Relaxed structures: HfNi2Si2

In HfNi2Si2, one Hf atom in 5 was replaced by Na, Pb or Bi. All runs used one cell of 25 atoms, in which the atoms and the lattice relaxed.

Na substituting for Hf in HfNi2Si2 (I4/mmm), 1 in 5, relaxed in r2SCAN (our DFT code):
{"group": "I4/m", "cell": {"a": 8.41, "c": 9.563}, "sites": [["Hf", "8h", 0.1031, 0.7017, 0.5], ["Na", "2a", 0, 0, 0], ["Ni", "4d", 0, 0.5, 0.25], ["Ni", "16i", 0.1011, 0.2018, 0.2501], ["Si", "4e", 0, 0, 0.379], ["Si", "16i", 0.0995, 0.6982, 0.1208]]}

Na substituting for Hf in HfNi2Si2 (I4/mmm), 1 in 5, relaxed in PBEsol (our DFT code):
{"group": "I4/m", "cell": {"a": 8.38, "c": 9.555}, "sites": [["Hf", "8h", 0.1029, 0.7017, 0.5], ["Na", "2a", 0, 0, 0], ["Ni", "4d", 0, 0.5, 0.25], ["Ni", "16i", 0.101, 0.2018, 0.2501], ["Si", "4e", 0, 0, 0.3792], ["Si", "16i", 0.0996, 0.6983, 0.1206]]}

Na substituting for Hf in HfNi2Si2 (I4/mmm), 1 in 5, relaxed in vdW-DF2 (VASP):
{"group": "I4/m", "cell": {"a": 8.675, "c": 9.715}, "sites": [["Hf", "8h", 0.1042, 0.7018, 0.5], ["Na", "2a", 0, 0, 0], ["Ni", "4d", 0, 0.5, 0.25], ["Ni", "16i", 0.1011, 0.2019, 0.2502], ["Si", "4e", 0, 0, 0.3795], ["Si", "16i", 0.0994, 0.6979, 0.1202]]}

Na substituting for Hf in HfNi2Si2 (I4/mmm), 1 in 5, relaxed in HSE06 (our DFT code):
{"group": "I4/m", "cell": {"a": 8.473, "c": 9.437}, "sites": [["Hf", "8h", 0.1034, 0.7021, 0.5], ["Na", "2a", 0, 0, 0], ["Ni", "4d", 0, 0.5, 0.25], ["Ni", "16i", 0.1017, 0.2012, 0.2498], ["Si", "4e", 0, 0, 0.3776], ["Si", "16i", 0.0995, 0.6975, 0.123]]}

Pb substituting for Hf in HfNi2Si2 (I4/mmm), 1 in 5, relaxed in r2SCAN (our DFT code):
{"group": "I4/m", "cell": {"a": 8.537, "c": 9.484}, "sites": [["Hf", "8h", 0.1038, 0.7048, 0.5], ["Ni", "4d", 0, 0.5, 0.25], ["Ni", "16i", 0.1009, 0.2011, 0.2466], ["Pb", "2a", 0, 0, 0], ["Si", "4e", 0, 0, 0.3777], ["Si", "16i", 0.1025, 0.6917, 0.1229]]}

Pb substituting for Hf in HfNi2Si2 (I4/mmm), 1 in 5, relaxed in PBEsol (our DFT code):
{"group": "I4/m", "cell": {"a": 8.496, "c": 9.483}, "sites": [["Hf", "8h", 0.1038, 0.7044, 0.5], ["Ni", "4d", 0, 0.5, 0.25], ["Ni", "16i", 0.1008, 0.2011, 0.2468], ["Pb", "2a", 0, 0, 0], ["Si", "4e", 0, 0, 0.3779], ["Si", "16i", 0.1023, 0.6921, 0.1225]]}

Pb substituting for Hf in HfNi2Si2 (I4/mmm), 1 in 5, relaxed in vdW-DF2 (VASP):
{"group": "I4/m", "cell": {"a": 8.804, "c": 9.674}, "sites": [["Hf", "8h", 0.1047, 0.7053, 0.5], ["Ni", "4d", 0, 0.5, 0.25], ["Ni", "16i", 0.1014, 0.2016, 0.2476], ["Pb", "2a", 0, 0, 0], ["Si", "4e", 0, 0, 0.3786], ["Si", "16i", 0.1022, 0.691, 0.1221]]}

Pb substituting for Hf in HfNi2Si2 (I4/mmm), 1 in 5, relaxed in HSE06 (our DFT code):
{"group": "I4/m", "cell": {"a": 8.59, "c": 9.359}, "sites": [["Hf", "8h", 0.1039, 0.7051, 0.5], ["Ni", "4d", 0, 0.5, 0.25], ["Ni", "16i", 0.1011, 0.2004, 0.2457], ["Pb", "2a", 0, 0, 0], ["Si", "4e", 0, 0, 0.3768], ["Si", "16i", 0.103, 0.6909, 0.1249]]}

Bi substituting for Hf in HfNi2Si2 (I4/mmm), 1 in 5, relaxed in r2SCAN (our DFT code):
{"group": "I4/m", "cell": {"a": 8.493, "c": 9.549}, "sites": [["Bi", "2a", 0, 0, 0], ["Hf", "8h", 0.1032, 0.7037, 0.5], ["Ni", "4d", 0, 0.5, 0.25], ["Ni", "16i", 0.1008, 0.2004, 0.2461], ["Si", "4e", 0, 0, 0.3785], ["Si", "16i", 0.1028, 0.6914, 0.1222]]}

Bi substituting for Hf in HfNi2Si2 (I4/mmm), 1 in 5, relaxed in PBEsol (our DFT code):
{"group": "I4/m", "cell": {"a": 8.461, "c": 9.536}, "sites": [["Bi", "2a", 0, 0, 0], ["Hf", "8h", 0.1033, 0.7034, 0.5], ["Ni", "4d", 0, 0.5, 0.25], ["Ni", "16i", 0.1006, 0.2003, 0.2461], ["Si", "4e", 0, 0, 0.3785], ["Si", "16i", 0.1029, 0.6915, 0.122]]}

Bi substituting for Hf in HfNi2Si2 (I4/mmm), 1 in 5, relaxed in vdW-DF2 (VASP):
{"group": "I4/m", "cell": {"a": 8.763, "c": 9.724}, "sites": [["Bi", "2a", 0, 0, 0], ["Hf", "8h", 0.1041, 0.7047, 0.5], ["Ni", "4d", 0, 0.5, 0.25], ["Ni", "16i", 0.101, 0.2006, 0.2458], ["Si", "4e", 0, 0, 0.3792], ["Si", "16i", 0.1032, 0.6901, 0.1215]]}

Bi substituting for Hf in HfNi2Si2 (I4/mmm), 1 in 5, relaxed in HSE06 (our DFT code):
{"group": "I4/m", "cell": {"a": 8.553, "c": 9.413}, "sites": [["Bi", "2a", 0, 0, 0], ["Hf", "8h", 0.1034, 0.7041, 0.5], ["Ni", "4d", 0, 0.5, 0.25], ["Ni", "16i", 0.101, 0.1996, 0.2447], ["Si", "4e", 0, 0, 0.3774], ["Si", "16i", 0.1036, 0.6904, 0.1245]]}

Bi substituting for Hf in HfNi2Si2 (I4/mmm), 1 in 5, relaxed in HISS (our DFT code):
{"group": "I4/m", "cell": {"a": 8.53, "c": 9.337}, "sites": [["Bi", "2a", 0, 0, 0], ["Hf", "8h", 0.1033, 0.7042, 0.5], ["Ni", "4d", 0, 0.5, 0.25], ["Ni", "16i", 0.1011, 0.1995, 0.2447], ["Si", "4e", 0, 0, 0.3771], ["Si", "16i", 0.1035, 0.6904, 0.1251]]}
